Computed properties of BaAgGa3 (I4mm)

The starting structure is a calculated one from the Open Quantum Materials Database.

PBEsol: plane-wave DFT (our DFT code), gave the structure
PET-OMAD-S: machine-learned potential, relaxed for itself

Computing times, on virtual CPUs of a shared AMD EPYC server
Method | k-points | One run
PBEsol (our DFT code) | 9×9×9 | 47 s on 1 CPU
r2SCAN (our DFT code) | 9×9×9 | 71 s on 1 CPU
MS1 (VASP) | 9×9×9 | not given
HSE06 (our DFT code) | 7×7×7 | 63 s on 4 CPUs
PET-OMAD-S | n/a | under 1 s on 1 CPU
One run is the wall time to compute the 5-atom cell from scratch, at fixed geometry with those k-points, plus any analysis of its bands, orbitals and charges, which differs between methods.

The plasma energy is the unscreened one, from the bands' slopes on the Fermi surface, which was sampled on a fine grid of its own, and not on the k-mesh. It is not the plasmon's energy, which is shifted by transitions between bands. Among metals that have been measured, Drude fits to optical data mostly come within 10% of such values for simple and noble metals. They are up to about 40% lower for transition metals and their compounds, and lower still for strongly correlated ones. The mean over directions is a root mean square. The resistivity is only the part that phonons cause in a perfect, ordered crystal, by the Boltzmann equation with harmonic phonons and no thermal expansion. In tests, half of 74 compounds measured 1.1 to 2 times r2SCAN's value, or 1.2 to 2.1 times PBEsol's, in part from their defects. A quarter measured more, carbides often several times as much, and a few about a third less than was computed. The mean over directions is the inverse of the mean conductivity, and is near a polycrystal's value.

The crystal is tetragonal, I4mm (No. 107), with a = 4.496 Å, c = 11.000 Å. Its sites are Ga 2a (0, 0, 0.3854), 4b (0, 1/2, 0.2525); Ag 2a (0, 0, 0.6263); Ba 2a (0, 0, 0.9989).

Method | Formation energy (eV/atom) | Volume per atom (Å³) | Resistivity from phonons at 300 K (mean over directions), in μΩ cm | Drude plasma energy (mean over directions), in eV
PBEsol | −0.404 | 22.24 | 23.2 | 5.43
PET-OMAD-S | −0.389 | 22.23 | n/a | n/a

It has no band gap in PBEsol. It has none in HSE06 either.

At 0 K, PBEsol finds no imaginary vibration in a supercell of 135 atoms.